Computed properties of Ti2CoSi (F-43m)

This crystal was built from Mn2CoSi (F-43m) by replacing Mn by Ti.

How was it computed?
We optimised the atoms and lattice with plane-wave PBE in our DFT code, keeping the symmetry. We then ran r2SCAN (VASP) on the result. For comparison we relaxed it with the machine-learned potential PET-OMat-S and RPBE (VASP).

Computing times, on virtual CPUs of a shared Intel Xeon (Granite Rapids) server
Method | k-points | One run
PBE (our DFT code) | 12×12×12 | 90 s on 1 CPU
RPBE (VASP) | 12×12×12 | not given
r2SCAN (VASP) | 12×12×12 | not given
PET-OMat-S | n/a | under 1 s on 1 CPU
One run is the wall time to compute the 4-atom cell from scratch, at fixed geometry with those k-points, plus any analysis of its bands, orbitals and charges, which differs between methods.

Bulk Ti2CoSi was computed with parallel spins. At its relaxed geometry under PBE, one antiparallel start ends about 30 meV per magnetic atom higher, and no other order was tried.

Where are the atoms?
The crystal is cubic (F-43m). Its primitive cell in POSCAR format:
Ti2CoSi
1.0
0 3.0102 3.0102
3.0102 0 3.0102
3.0102 3.0102 0
Si Ti Co
1 2 1
Direct
0.25 0.25 0.25
0.75 0.75 0.75
0 0 0
0.5 0.5 0.5

What does the calculation predict?
Property | PBE | PET-OMat-S | r2SCAN | RPBE
Band gap (eV) | 0.00 | n/a | 0.31 | 0.00
Formation energy (eV/atom) | −0.360 | −0.369 | n/a | −0.341
Spin moment per atom (μB) | 0.75 | n/a | 0.75 | 0.75
Volume per atom (Å³) | 13.64 | 13.62 | n/a | 13.96
Bulk modulus (GPa) | 155 | 154 | n/a | n/a
Shear modulus (GPa) | 58 | 45 | n/a | n/a
Debye temperature from elasticity (K) | 451 | 401 | n/a | n/a
Highest TO phonon at Γ (cm⁻¹) | 324 | 327 | n/a | n/a

It has no band gap in PBE. The hybrid HSE03 in our DFT code has no result, as its electronic state failed the program's own checks.

What is known of its stability?
At 0 K, PBE finds no imaginary vibration at the zone centre.